Relaxed structures: Ca2VO3

A uniaxial stress strained Ca2VO3 along [010]. Positive strain is tensile. Indices refer to the conventional cell of the ordered crystal (Immm). The atoms and the rest of the lattice relaxed, so that the only stress is the imposed one.

Ca2VO3 (Immm), spin-polarized, relaxed in HISS:
{"group": "Immm", "cell": {"a": 3.265, "b": 4.632, "c": 9.766}, "sites": [["Ca", "4i", 0, 0, 0.3344], ["O", "2d", 0, 0.5, 0], ["O", "4j", 0, 0.5, 0.3455], ["V", "2a", 0, 0, 0]]}

Ca2VO3 (Immm), -1.6% uniaxial strain along [010], spin-polarized, relaxed in HSE06:
{"group": "Immm", "cell": {"a": 3.276, "b": 4.561, "c": 9.798}, "sites": [["Ca", "4i", 0, 0, 0.3348], ["O", "2d", 0, 0.5, 0], ["O", "4j", 0, 0.5, 0.3464], ["V", "2a", 0, 0, 0]]}

Ca2VO3 (Immm), -1.6% uniaxial strain along [010], spin-polarized, relaxed in PBEsol:
{"group": "Immm", "cell": {"a": 3.224, "b": 4.505, "c": 9.677}, "sites": [["Ca", "4i", 0, 0, 0.3337], ["O", "2d", 0, 0.5, 0], ["O", "4j", 0, 0.5, 0.3495], ["V", "2a", 0, 0, 0]]}

Ca2VO3 (Immm), -1.6% uniaxial strain along [010], spin-polarized, relaxed in r2SCAN:
{"group": "Immm", "cell": {"a": 3.268, "b": 4.554, "c": 9.775}, "sites": [["Ca", "4i", 0, 0, 0.3343], ["O", "2d", 0, 0.5, 0], ["O", "4j", 0, 0.5, 0.3471], ["V", "2a", 0, 0, 0]]}

Ca2VO3 (Immm), -1.6% uniaxial strain along [010], spin-polarized, relaxed in r2SCAN+D3(BJ):
{"group": "Immm", "cell": {"a": 3.252, "b": 4.532, "c": 9.726}, "sites": [["Ca", "4i", 0, 0, 0.334], ["O", "2d", 0, 0.5, 0], ["O", "4j", 0, 0.5, 0.3472], ["V", "2a", 0, 0, 0]]}

Ca2VO3 (Immm), -1.6% uniaxial strain along [010], spin-polarized, relaxed in HISS:
{"group": "Immm", "cell": {"a": 3.274, "b": 4.558, "c": 9.796}, "sites": [["Ca", "4i", 0, 0, 0.3347], ["O", "2d", 0, 0.5, 0], ["O", "4j", 0, 0.5, 0.3456], ["V", "2a", 0, 0, 0]]}

Ca2VO3 (Immm), -0.8% uniaxial strain along [010], spin-polarized, relaxed in HSE06:
{"group": "Immm", "cell": {"a": 3.271, "b": 4.598, "c": 9.782}, "sites": [["Ca", "4i", 0, 0, 0.3346], ["O", "2d", 0, 0.5, 0], ["O", "4j", 0, 0.5, 0.3463], ["V", "2a", 0, 0, 0]]}

Ca2VO3 (Immm), -0.8% uniaxial strain along [010], spin-polarized, relaxed in PBEsol:
{"group": "Immm", "cell": {"a": 3.22, "b": 4.541, "c": 9.664}, "sites": [["Ca", "4i", 0, 0, 0.3336], ["O", "2d", 0, 0.5, 0], ["O", "4j", 0, 0.5, 0.3493], ["V", "2a", 0, 0, 0]]}

Ca2VO3 (Immm), -0.8% uniaxial strain along [010], spin-polarized, relaxed in r2SCAN:
{"group": "Immm", "cell": {"a": 3.264, "b": 4.591, "c": 9.76}, "sites": [["Ca", "4i", 0, 0, 0.3341], ["O", "2d", 0, 0.5, 0], ["O", "4j", 0, 0.5, 0.347], ["V", "2a", 0, 0, 0]]}

Ca2VO3 (Immm), -0.8% uniaxial strain along [010], spin-polarized, relaxed in r2SCAN+D3(BJ):
{"group": "Immm", "cell": {"a": 3.248, "b": 4.569, "c": 9.713}, "sites": [["Ca", "4i", 0, 0, 0.3339], ["O", "2d", 0, 0.5, 0], ["O", "4j", 0, 0.5, 0.3471], ["V", "2a", 0, 0, 0]]}

Ca2VO3 (Immm), -0.8% uniaxial strain along [010], spin-polarized, relaxed in HISS:
{"group": "Immm", "cell": {"a": 3.27, "b": 4.595, "c": 9.781}, "sites": [["Ca", "4i", 0, 0, 0.3345], ["O", "2d", 0, 0.5, 0], ["O", "4j", 0, 0.5, 0.3456], ["V", "2a", 0, 0, 0]]}

Ca2VO3 (Immm), +0.8% uniaxial strain along [010], spin-polarized, relaxed in HSE06:
{"group": "Immm", "cell": {"a": 3.263, "b": 4.672, "c": 9.752}, "sites": [["Ca", "4i", 0, 0, 0.3343], ["O", "2d", 0, 0.5, 0], ["O", "4j", 0, 0.5, 0.3461], ["V", "2a", 0, 0, 0]]}

Ca2VO3 (Immm), +0.8% uniaxial strain along [010], spin-polarized, relaxed in PBEsol:
{"group": "Immm", "cell": {"a": 3.213, "b": 4.615, "c": 9.637}, "sites": [["Ca", "4i", 0, 0, 0.3332], ["O", "2d", 0, 0.5, 0], ["O", "4j", 0, 0.5, 0.3491], ["V", "2a", 0, 0, 0]]}

Ca2VO3 (Immm), +0.8% uniaxial strain along [010], spin-polarized, relaxed in r2SCAN:
{"group": "Immm", "cell": {"a": 3.256, "b": 4.665, "c": 9.733}, "sites": [["Ca", "4i", 0, 0, 0.3338], ["O", "2d", 0, 0.5, 0], ["O", "4j", 0, 0.5, 0.3469], ["V", "2a", 0, 0, 0]]}

Ca2VO3 (Immm), +0.8% uniaxial strain along [010], spin-polarized, relaxed in r2SCAN+D3(BJ):
{"group": "Immm", "cell": {"a": 3.241, "b": 4.643, "c": 9.687}, "sites": [["Ca", "4i", 0, 0, 0.3336], ["O", "2d", 0, 0.5, 0], ["O", "4j", 0, 0.5, 0.3469], ["V", "2a", 0, 0, 0]]}

Ca2VO3 (Immm), +0.8% uniaxial strain along [010], spin-polarized, relaxed in HISS:
{"group": "Immm", "cell": {"a": 3.261, "b": 4.669, "c": 9.752}, "sites": [["Ca", "4i", 0, 0, 0.3342], ["O", "2d", 0, 0.5, 0], ["O", "4j", 0, 0.5, 0.3454], ["V", "2a", 0, 0, 0]]}

Ca2VO3 (Immm), +1.6% uniaxial strain along [010], spin-polarized, relaxed in HSE06:
{"group": "Immm", "cell": {"a": 3.258, "b": 4.709, "c": 9.738}, "sites": [["Ca", "4i", 0, 0, 0.3341], ["O", "2d", 0, 0.5, 0], ["O", "4j", 0, 0.5, 0.3461], ["V", "2a", 0, 0, 0]]}

Ca2VO3 (Immm), +1.6% uniaxial strain along [010], spin-polarized, relaxed in PBEsol:
{"group": "Immm", "cell": {"a": 3.209, "b": 4.651, "c": 9.624}, "sites": [["Ca", "4i", 0, 0, 0.3331], ["O", "2d", 0, 0.5, 0], ["O", "4j", 0, 0.5, 0.3491], ["V", "2a", 0, 0, 0]]}

Ca2VO3 (Immm), +1.6% uniaxial strain along [010], spin-polarized, relaxed in r2SCAN:
{"group": "Immm", "cell": {"a": 3.252, "b": 4.702, "c": 9.72}, "sites": [["Ca", "4i", 0, 0, 0.3336], ["O", "2d", 0, 0.5, 0], ["O", "4j", 0, 0.5, 0.3468], ["V", "2a", 0, 0, 0]]}

Ca2VO3 (Immm), +1.6% uniaxial strain along [010], spin-polarized, relaxed in r2SCAN+D3(BJ):
{"group": "Immm", "cell": {"a": 3.237, "b": 4.679, "c": 9.675}, "sites": [["Ca", "4i", 0, 0, 0.3334], ["O", "2d", 0, 0.5, 0], ["O", "4j", 0, 0.5, 0.3468], ["V", "2a", 0, 0, 0]]}

Ca2VO3 (Immm), +1.6% uniaxial strain along [010], spin-polarized, relaxed in HISS:
{"group": "Immm", "cell": {"a": 3.257, "b": 4.706, "c": 9.738}, "sites": [["Ca", "4i", 0, 0, 0.3341], ["O", "2d", 0, 0.5, 0], ["O", "4j", 0, 0.5, 0.3454], ["V", "2a", 0, 0, 0]]}

Ca2VO3 (Immm), +1.6% uniaxial strain along [010], other dimensions held, spin-polarized, relaxed in HSE06:
{"group": "Immm", "cell": {"a": 3.267, "b": 4.709, "c": 9.767}, "sites": [["Ca", "4i", 0, 0, 0.3343], ["O", "2d", 0, 0.5, 0], ["O", "4j", 0, 0.5, 0.3461], ["V", "2a", 0, 0, 0]]}

Ca2VO3 (Immm), +1.6% uniaxial strain along [010], other dimensions held, spin-polarized, relaxed in PBEsol:
{"group": "Immm", "cell": {"a": 3.216, "b": 4.651, "c": 9.65}, "sites": [["Ca", "4i", 0, 0, 0.3333], ["O", "2d", 0, 0.5, 0], ["O", "4j", 0, 0.5, 0.3491], ["V", "2a", 0, 0, 0]]}

Ca2VO3 (Immm), +1.6% uniaxial strain along [010], other dimensions held, spin-polarized, relaxed in r2SCAN:
{"group": "Immm", "cell": {"a": 3.26, "b": 4.702, "c": 9.746}, "sites": [["Ca", "4i", 0, 0, 0.3338], ["O", "2d", 0, 0.5, 0], ["O", "4j", 0, 0.5, 0.3468], ["V", "2a", 0, 0, 0]]}

Ca2VO3 (Immm), +1.6% uniaxial strain along [010], other dimensions held, spin-polarized, relaxed in r2SCAN+D3(BJ):
{"group": "Immm", "cell": {"a": 3.244, "b": 4.679, "c": 9.7}, "sites": [["Ca", "4i", 0, 0, 0.3336], ["O", "2d", 0, 0.5, 0], ["O", "4j", 0, 0.5, 0.3468], ["V", "2a", 0, 0, 0]]}

Ca2VO3 (Immm), +1.6% uniaxial strain along [010], other dimensions held, spin-polarized, relaxed in HISS:
{"group": "Immm", "cell": {"a": 3.265, "b": 4.706, "c": 9.766}, "sites": [["Ca", "4i", 0, 0, 0.3342], ["O", "2d", 0, 0.5, 0], ["O", "4j", 0, 0.5, 0.3454], ["V", "2a", 0, 0, 0]]}
